Relaxed structures: MnTiVSe4

In MnTiVSe4, one Ti atom in 4 was replaced by Mg, Ru or Cd. All runs used one cell of 28 atoms, in which the atoms and the lattice relaxed.

MnTiVSe4 (P1), spin-polarized, relaxed in PBEsol:
28
Lattice="-2.8716 3.4964 5.5387 6.6281 5.249 0.0952 -3.7435 5.2353 -5.6241" pbc="T T T"
Se 0.951 8.738 -5.374
V -1.281 5.232 -3.959
V -1.278 8.727 -3.956
Se -3.608 5.244 -3.111
Se 3.017 6.998 -3.018
Se -0.197 6.971 -2.536
Se -0.194 10.466 -2.533
Ti -2.522 3.491 -1.69
Ti -2.519 6.986 -1.687
Se -4.76 6.987 -0.223
Se 1.859 1.751 -0.135
Se 1.862 5.246 -0.132
Se 1.865 8.741 -0.13
Mn 0.012 0.014 0.001
Mn 0.015 3.51 0.003
Mn 0.018 7.005 0.006
Mn 0.022 10.5 0.008
Se -1.927 5.244 0.16
Se -1.924 8.739 0.162
Se 4.698 6.997 0.253
V 2.469 6.987 1.67
V 2.472 10.482 1.673
Se 0.139 3.504 2.516
Se 0.142 6.999 2.518
Se -3.072 6.972 3
Se 3.553 8.726 3.093
Ti 1.228 5.246 3.939
Ti 1.231 8.741 3.942

MnTiVSe4 (P1), spin-polarized, relaxed in HISS:
28
Lattice="-2.9259 3.6802 5.7424 6.8985 5.5034 0.1889 -4.0001 5.5271 -5.9388" pbc="T T T"
V -1.329 5.528 -4.254
V -1.338 9.199 -4.251
Se -3.722 5.521 -3.169
Se 3.18 7.347 -2.981
Se -0.453 3.686 -2.631
Se -0.459 7.364 -2.63
Se -0.467 11.042 -2.635
Ti -2.71 3.673 -1.771
Ti -2.717 7.359 -1.774
Se -4.965 7.365 -0.281
Mn -6.848 9.199 -0.225
Se 1.952 1.836 -0.089
Se 1.947 5.513 -0.088
Se 1.939 9.192 -0.092
Mn 0.07 3.672 -0.032
Se -2.045 5.527 0.015
Mn 0.064 7.347 -0.032
Se -2.048 9.204 0.016
Mn 0.056 11.028 -0.036
Se -2.059 12.882 0.011
Se 4.864 7.352 0.209
V 2.657 7.356 1.681
V 2.648 11.027 1.684
Se 0.268 3.672 2.765
Se 0.265 7.349 2.766
Se 3.527 9.192 3.305
Ti 1.276 5.501 4.164
Ti 1.269 9.188 4.161

Mg substituting for Ti in MnTiVSe4 (P1), 1 in 4, spin-polarized, relaxed in HSE06:
28
Lattice="-2.9262 3.6934 5.7112 6.882 5.5049 0.1893 -3.9972 5.5325 -5.8952" pbc="T T T"
V -1.283 5.558 -4.224
V -1.312 9.199 -4.21
Se -3.654 5.406 -3.257
Se 3.158 7.328 -2.95
Se -0.406 7.382 -2.754
Se -0.418 3.698 -2.644
Se -0.424 11.048 -2.622
Ti -2.701 3.679 -1.762
Mg -2.866 7.358 -1.668
Se -5.026 7.396 -0.208
Se 1.958 1.847 -0.051
Se 1.973 5.507 -0.058
Mn -0.019 7.332 -0.097
Se 1.919 9.186 -0.07
Mn 0.004 0.01 -0.001
Mn -0.018 3.711 0.002
Se -2.082 12.918 0.038
Se -2.023 5.462 0.094
Se -2.024 9.286 0.08
Mn 0.02 11.02 0.051
Se 4.84 7.335 0.231
V 2.62 7.36 1.719
V 2.612 11.024 1.725
Se 0.333 3.807 2.639
Se 0.242 7.381 2.72
Se 3.571 9.194 3.276
Ti 1.285 5.549 4.11
Ti 1.28 9.194 4.102

Mg substituting for Ti in MnTiVSe4 (P1), 1 in 4, spin-polarized, relaxed in PBEsol:
28
Lattice="-2.9013 3.5403 5.5884 6.5664 5.2785 0.0517 -3.6975 5.2969 -5.6278" pbc="T T T"
Se 0.987 8.847 -5.413
V -1.248 5.158 -4.007
Se -3.564 5.186 -3.128
Se 2.993 7.021 -3.041
Se -0.251 7.064 -2.638
Se -0.184 10.604 -2.511
Ti -2.499 3.479 -1.681
Mg -2.645 7.044 -1.626
Se 1.816 5.326 -0.185
Se -4.863 7.026 -0.181
Se 1.874 1.77 -0.088
Mn -0.046 7.08 -0.075
Se 1.834 8.8 -0.127
Mn 0.021 0.053 0.025
Mn 0.021 3.55 0.054
Mn -0.036 10.523 0.06
Se -1.906 5.254 0.203
Se 4.665 7.039 0.229
Se -1.913 8.868 0.19
V 2.441 3.664 1.62
V 2.445 7.024 1.662
V 2.42 10.597 1.665
Se 0.135 3.638 2.518
Se 0.114 7.088 2.498
Se -3.071 7.032 3.07
Se 3.488 8.816 3.083
Ti 1.185 8.807 3.949
Ti 1.181 5.368 3.951

Mg substituting for Ti in MnTiVSe4 (P1), 1 in 4, spin-polarized, relaxed in r2SCAN:
28
Lattice="-2.9318 3.684 5.6842 6.8298 5.4993 0.1493 -3.9268 5.5172 -5.8266" pbc="T T T"
V -1.257 5.541 -4.164
V -1.302 9.198 -4.148
Se -3.622 5.405 -3.23
Se 3.15 7.311 -3
Se -0.369 7.373 -2.705
Se -0.36 11.033 -2.599
Ti -2.654 3.649 -1.748
Mg -2.838 7.338 -1.635
Se -5.007 7.357 -0.192
Se 1.921 1.846 -0.08
Se 1.932 5.517 -0.085
Mn -0.027 7.326 -0.068
Se 1.9 9.168 -0.088
Mn 0.011 0.019 0.002
Mn 0.005 3.696 0.003
Mn 0.014 10.991 0.036
Se -1.98 5.46 0.121
Se -1.989 9.252 0.119
Se -2.037 12.889 0.085
Se 4.829 7.331 0.235
V 2.597 7.349 1.705
V 2.59 11.003 1.702
Se 0.287 3.785 2.605
Se 0.227 7.37 2.649
Se -3.282 7.354 3.058
Se 3.565 9.176 3.223
Ti 1.253 5.547 4.074
Ti 1.254 9.174 4.074

Mg substituting for Ti in MnTiVSe4 (P1), 1 in 4, spin-polarized, relaxed in HISS:
28
Lattice="-2.9463 3.7187 5.7494 6.8947 5.528 0.1821 -4.0091 5.5701 -5.9265" pbc="T T T"
V -1.263 5.586 -4.255
V -1.296 9.252 -4.246
Se -3.647 5.437 -3.267
Se 3.189 7.365 -2.95
Se -0.443 7.427 -2.775
Se -0.469 3.737 -2.645
Se -0.493 11.103 -2.617
Mg -2.904 7.409 -1.686
Ti 4.147 9.254 -1.55
Se -5.043 7.458 -0.201
Mn -6.942 9.283 -0.184
Se 1.976 5.521 -0.06
Mn -0.019 7.37 -0.134
Se 1.9 9.237 -0.095
Se 1.971 1.853 -0.041
Mn -0.018 3.732 -0.014
Se -2.107 12.991 0.029
Se -2.015 5.496 0.074
Se -2.041 9.348 0.076
Mn 0.013 11.093 0.058
Se 4.865 7.374 0.207
V 2.655 7.41 1.691
V 2.647 11.081 1.703
Se 0.344 3.831 2.656
Se 0.252 7.42 2.764
Se 3.52 9.244 3.324
Ti 1.236 5.561 4.159
Ti 1.238 9.255 4.157

Ru substituting for Ti in MnTiVSe4 (P1), 1 in 4, spin-polarized, relaxed in HSE06:
28
Lattice="-2.8569 3.6161 5.6204 6.875 5.4162 0.2504 -4.0314 5.4284 -5.8756" pbc="T T T"
V -1.41 5.557 -4.083
V -1.418 8.923 -4.064
Se -3.714 5.458 -3.179
Se 3.114 7.218 -2.943
Se -0.429 3.654 -2.66
Se -0.331 7.239 -2.64
Se -0.441 10.804 -2.623
Ti -2.705 3.607 -1.803
Ru -2.702 7.335 -1.809
Ti -2.7 10.668 -1.735
Se -4.84 7.312 -0.325
Mn 0.002 3.653 -0.07
Se -2.064 5.496 -0.064
Se 1.921 9.042 -0.074
Se 1.92 1.808 -0.039
Se 2.005 5.373 0.007
Mn 0.047 7.166 0.001
Mn 0.078 10.9 -0.037
Se -2.06 12.644 0.04
Se -2.04 8.999 0.055
Se 4.833 7.244 0.26
V 2.639 7.26 1.728
V 2.638 10.853 1.687
Se 0.261 3.637 2.63
Se 0.284 7.17 2.724
Se 3.627 9.043 3.248
Ti 1.323 8.975 4.056
Mn 4.017 9.026 5.864

Ru substituting for Ti in MnTiVSe4 (P1), 1 in 4, spin-polarized, relaxed in PBEsol:
28
Lattice="-2.8499 3.4725 5.5039 6.5959 5.1975 0.1139 -3.7558 5.2028 -5.6119" pbc="T T T"
Se 0.901 8.661 -5.353
V -1.334 5.385 -3.892
V -1.317 8.508 -3.892
Se 2.936 6.903 -3.055
Se -3.59 5.233 -3.046
Se -0.274 10.402 -2.59
Se -0.159 6.936 -2.477
Ru -2.515 7.052 -1.706
Ti 4.054 8.55 -1.59
Se 1.784 1.737 -0.155
Se -4.616 6.98 -0.17
Se 1.751 8.666 -0.191
Mn 0.015 3.578 -0.083
Mn 0.029 10.524 -0.072
Se 1.94 5.196 -0.03
Se -1.99 5.219 0.06
Mn -0.013 6.803 0.068
Mn -0.006 13.791 0.053
Se -1.904 8.658 0.189
Se 4.708 6.961 0.275
V 2.458 7.117 1.655
V 2.441 10.251 1.66
Se 0.119 3.479 2.442
Se 0.162 6.912 2.556
Se -3.122 6.942 2.896
Se 3.603 8.675 3.136
Ti 1.249 8.705 3.907
Ti 1.222 5.057 3.965

Ru substituting for Ti in MnTiVSe4 (P1), 1 in 4, spin-polarized, relaxed in r2SCAN:
28
Lattice="-2.8772 3.6111 5.6119 6.8306 5.4141 0.1992 -3.9578 5.4186 -5.8131" pbc="T T T"
V -1.38 5.526 -4.034
V -1.379 8.928 -4.026
Se -3.694 5.452 -3.163
Se 3.107 7.219 -2.997
Se -0.292 7.225 -2.602
Se -0.367 10.798 -2.609
Ti -2.671 3.604 -1.775
Ru -2.656 7.303 -1.79
Se -4.826 7.281 -0.289
Se 1.906 1.805 -0.066
Mn 0.012 3.626 -0.058
Se 1.898 9.027 -0.089
Mn 0.006 0.008 -0.003
Se 1.958 5.382 -0.027
Se -2.027 5.471 -0.004
Mn 0.027 7.169 0.017
Mn 0.063 10.875 -0.039
Se -2.006 8.996 0.082
Se -2.005 12.639 0.08
Se 4.819 7.24 0.254
V 2.608 7.243 1.716
V 2.607 10.829 1.68
Se 0.229 3.619 2.59
Se 0.254 7.179 2.666
Se -3.249 7.244 2.979
Se 3.611 9.033 3.208
Ti 1.287 8.99 4.036
Ti 1.298 5.279 4.086

Ru substituting for Ti in MnTiVSe4 (P1), 1 in 4, spin-polarized, relaxed in HISS:
28
Lattice="-2.8829 3.6564 5.6704 6.8888 5.4582 0.2397 -4.029 5.4696 -5.8954" pbc="T T T"
V -1.367 5.572 -4.145
V -1.391 9 -4.092
Se -3.679 5.485 -3.197
Se 3.155 7.278 -2.926
Se -0.352 7.286 -2.686
Se -0.477 3.691 -2.649
Se -0.489 10.886 -2.593
Ti -2.745 3.671 -1.758
Ru -2.726 7.377 -1.773
Se -4.87 7.375 -0.314
Mn -0.004 3.688 -0.061
Se 1.912 9.115 -0.079
Se 1.928 1.824 -0.028
Se 1.999 5.41 0.003
Se -2.045 5.531 -0.048
Mn 0.041 7.235 -0.043
Mn 0.084 10.993 -0.008
Mn -0.008 14.563 -0.001
Se -2.05 9.088 0.051
Se -2.082 12.757 0.055
Se 4.858 7.297 0.241
V 2.67 7.305 1.71
V 2.668 10.946 1.677
Se 0.292 3.685 2.672
Se 0.285 7.255 2.765
Se 3.568 9.116 3.302
Ti 1.28 9.063 4.117
Ti 1.288 5.322 4.195

Cd substituting for Ti in MnTiVSe4 (P1), 1 in 4, spin-polarized, relaxed in HSE06:
28
Lattice="-2.9188 3.7284 5.7434 6.8614 5.5433 0.1967 -3.9949 5.5736 -5.9237" pbc="T T T"
V -1.283 5.621 -4.219
V -1.326 9.285 -4.218
Se -3.681 5.311 -3.33
Se 3.155 7.362 -2.938
Se -0.367 7.456 -2.779
Se -0.422 3.727 -2.659
Se -0.435 11.137 -2.614
Cd -2.952 7.399 -1.825
Ti -2.691 3.677 -1.734
Se -5.013 7.449 -0.151
Mn -0.066 7.396 -0.092
Se 1.947 1.867 -0.022
Mn 0.002 3.747 -0.027
Se 1.974 5.562 -0.045
Se 1.904 9.248 -0.046
Se -2.092 13.03 0.046
Se -2.008 5.468 0.108
Se -2.024 9.398 0.109
Mn 0.015 11.099 0.084
Se 4.843 7.378 0.242
V 2.622 7.418 1.738
V 2.617 11.088 1.759
Se 0.302 3.961 2.611
Se 0.245 7.457 2.755
Se 3.57 9.253 3.305
Ti 1.274 9.268 4.142
Ti 1.282 5.621 4.16
Mn -2.902 3.732 5.71

Cd substituting for Ti in MnTiVSe4 (P1), 1 in 4, spin-polarized, relaxed in PBEsol:
28
Lattice="-2.9034 3.5641 5.616 6.5626 5.3336 0.0358 -3.6734 5.3417 -5.648" pbc="T T T"
Mn -3.63 5.364 -5.63
Se 1.005 8.93 -5.446
V -1.239 5.261 -4.009
Se -3.584 5.111 -3.172
Se 3.015 7.067 -3.053
Se -0.162 7.146 -2.665
Se -0.183 10.707 -2.524
Cd -2.663 7.099 -1.759
Ti -2.484 3.471 -1.656
Se 1.835 5.391 -0.179
Se 1.845 1.801 -0.092
Se -4.815 7.058 -0.104
Mn -0.07 7.136 -0.079
Se 1.823 8.875 -0.134
Mn 0.038 3.608 0.028
Mn -0.027 10.63 0.067
Se -1.893 5.26 0.223
Se 4.687 7.096 0.227
Se -1.904 8.985 0.2
V 2.437 3.698 1.614
V 2.454 7.117 1.661
V 2.441 10.616 1.684
Se 0.107 3.778 2.483
Se 0.12 7.176 2.501
Se -3.08 7.082 3.074
Se 3.508 8.869 3.112
Ti 1.17 5.454 3.968
Ti 1.194 8.884 3.97

Cd substituting for Ti in MnTiVSe4 (P1), 1 in 4, spin-polarized, relaxed in r2SCAN:
28
Lattice="-2.9299 3.7148 5.7171 6.8137 5.5379 0.1487 -3.918 5.5561 -5.8517" pbc="T T T"
V -1.245 5.598 -4.162
V -1.305 9.276 -4.157
Se -3.643 5.321 -3.292
Se 3.153 7.344 -2.999
Se -0.316 7.445 -2.729
Se -0.367 11.118 -2.596
Cd -2.9 7.382 -1.775
Ti 4.171 9.183 -1.576
Se 1.909 1.864 -0.057
Se 1.934 5.57 -0.076
Se -4.998 7.402 -0.132
Mn -0.065 7.386 -0.065
Se 1.892 9.23 -0.068
Mn 0.02 3.733 -0.019
Se -1.967 5.465 0.139
Se -1.985 9.359 0.146
Mn 0.01 11.067 0.057
Se -2.045 12.993 0.088
Se 4.831 7.373 0.24
V 2.599 7.407 1.72
V 2.595 11.062 1.732
Se 0.253 3.928 2.576
Se 0.228 7.443 2.671
Se -3.279 7.407 3.08
Se 3.562 9.232 3.25
Ti 1.244 5.619 4.112
Ti 1.246 9.24 4.108
Mn -2.908 3.726 5.697

Cd substituting for Ti in MnTiVSe4 (P1), 1 in 4, spin-polarized, relaxed in HISS:
28
Lattice="-2.935 3.755 5.7829 6.8703 5.5662 0.1941 -4.0072 5.6094 -5.9569" pbc="T T T"
V -1.259 5.641 -4.254
V -1.305 9.35 -4.255
Se -3.671 5.345 -3.34
Se 3.185 7.399 -2.93
Se -0.421 7.5 -2.797
Se -0.471 3.763 -2.661
Se -0.494 11.191 -2.605
Cd -3.013 7.447 -1.844
Ti 4.132 9.294 -1.512
Mn -0.077 7.44 -0.136
Se -5.029 7.514 -0.147
Se 1.884 9.296 -0.066
Se 1.958 1.871 -0.011
Mn 0.005 3.764 -0.042
Se 1.97 5.575 -0.048
Se -2.109 13.105 0.043
Se -1.995 5.498 0.086
Se -2.032 9.464 0.11
Mn 0.011 11.167 0.098
Se 4.862 7.417 0.217
V 2.655 7.455 1.716
V 2.651 11.153 1.734
Se 0.32 3.984 2.635
Se 0.257 7.492 2.809
Se 3.513 9.303 3.35
Ti 1.243 5.633 4.219
Ti 1.229 9.32 4.205
Mn -2.906 3.751 5.739
